Relaxed structures: TiGeO4

Films of TiGeO4 with (010) faces were cut to different thicknesses. Each has the bulk's composition, and bare surfaces. Indices refer to the conventional cell of the ordered crystal (Cmmm). The in-plane lattice was held at the bulk's, and all atoms relaxed.

TiGeO4 (Cmmm), relaxed in PBE (CP2K):
{"group": "Cmmm", "cell": {"a": 6.499, "b": 6.52, "c": 2.934}, "sites": [["Ge", "2d", 0, 0, 0.5], ["O", "4h", 0.1968, 0.5, 0.5], ["O", "4i", 0, 0.1906, 0], ["Ti", "2b", 0, 0.5, 0]]}

The (010) surface of TiGeO4 (Cmmm), 6.4 Å film, relaxed in r2SCAN (VASP):
12
Lattice="6.3882 0 0 0 2.9022 0 0 0 18.6698" pbc="T T F"
O 3.194 0 6.365
Ge 3.194 1.451 7.407
O 1.242 1.451 7.643
O 5.147 1.451 7.643
Ti 0 0 8.003
O 3.194 0 8.863
O 0 0 9.807
Ti 3.194 0 10.666
O 1.952 1.451 11.027
O 4.436 1.451 11.027
Ge 0 1.451 11.262
O 0 0 12.305

The (010) surface of TiGeO4 (Cmmm), 6.4 Å film, relaxed in PBE (CP2K):
12
Lattice="6.4992 0 0 0 2.9341 0 0 0 18.6698" pbc="T T F"
O 3.25 0 6.316
Ge 3.25 1.467 7.382
O 1.243 1.467 7.622
O 5.256 1.467 7.622
Ti 0 0 7.986
O 3.25 0 8.868
O 0 0 9.802
Ti 3.25 0 10.684
O 2.006 1.467 11.048
O 4.493 1.467 11.048
Ge 0 1.467 11.288
O 0 0 12.354

The (010) surface of TiGeO4 (Cmmm), 9.6 Å film, relaxed in r2SCAN (VASP):
18
Lattice="6.3882 0 0 0 2.9022 0 0 0 21.8841" pbc="T T F"
O 3.194 0 6.49
O 1.218 1.451 7.608
Ge 3.194 1.451 7.569
O 5.171 1.451 7.608
Ti 0 0 7.86
O 3.194 0 8.966
O 0 0 9.723
Ti 3.194 0 10.942
Ge 0 1.451 10.942
O 1.872 1.451 10.942
O 4.516 1.451 10.942
O 0 0 12.162
O 3.194 0 12.918
Ti 0 0 14.024
O 1.218 1.451 14.276
Ge 3.194 1.451 14.315
O 5.171 1.451 14.276
O 3.194 0 15.394

The (010) surface of TiGeO4 (Cmmm), 9.6 Å film, relaxed in PBE (CP2K):
18
Lattice="6.4992 0 0 0 2.9341 0 0 0 21.8841" pbc="T T F"
O 3.25 0 6.423
Ge 3.25 1.467 7.528
O 1.218 1.467 7.558
O 5.281 1.467 7.558
Ti 0 0 7.817
O 3.25 0 8.95
O 0 0 9.699
Ti 3.25 0 10.942
Ge 0 1.467 10.942
O 1.923 1.467 10.942
O 4.577 1.467 10.942
O 0 0 12.185
O 3.25 0 12.934
Ti 0 0 14.067
O 1.218 1.467 14.327
O 5.281 1.467 14.327
Ge 3.25 1.467 14.356
O 3.25 0 15.461

The (010) surface of TiGeO4 (Cmmm), 12.9 Å film, relaxed in r2SCAN (VASP):
24
Lattice="6.3882 0 0 0 2.9022 0 0 0 25.0984" pbc="T T F"
O 3.194 0 6.383
Ge 3.194 1.451 7.443
O 1.227 1.451 7.601
O 5.161 1.451 7.601
Ti 0 0 7.922
O 3.194 0 8.868
O 0 0 9.755
Ti 3.194 0 10.74
O 1.904 1.451 10.899
O 4.485 1.451 10.899
Ge 0 1.451 11.078
O 0 0 12.216
O 3.194 0 12.882
Ge 3.194 1.451 14.02
O 1.29 1.451 14.2
O 5.098 1.451 14.2
Ti 0 0 14.358
O 3.194 0 15.343
O 0 0 16.23
Ti 3.194 0 17.177
O 1.967 1.451 17.498
O 4.421 1.451 17.498
Ge 0 1.451 17.656
O 0 0 18.715

The (010) surface of TiGeO4 (Cmmm), 12.9 Å film, relaxed in PBE (CP2K):
24
Lattice="6.4992 0 0 0 2.9341 0 0 0 25.0984" pbc="T T F"
O 3.25 0 6.279
Ge 3.25 1.467 7.362
O 1.23 1.467 7.525
O 5.27 1.467 7.525
Ti 0 0 7.851
O 3.25 0 8.815
O 0 0 9.697
Ti 3.25 0 10.695
O 1.96 1.467 10.868
O 4.539 1.467 10.868
Ge 0 1.467 11.055
O 0 0 12.204
O 3.25 0 12.895
Ge 3.25 1.467 14.043
O 1.29 1.467 14.231
O 5.21 1.467 14.231
Ti 0 0 14.403
O 3.25 0 15.401
O 0 0 16.283
Ti 3.25 0 17.247
O 2.02 1.467 17.573
O 4.479 1.467 17.573
Ge 0 1.467 17.736
O 0 0 18.819
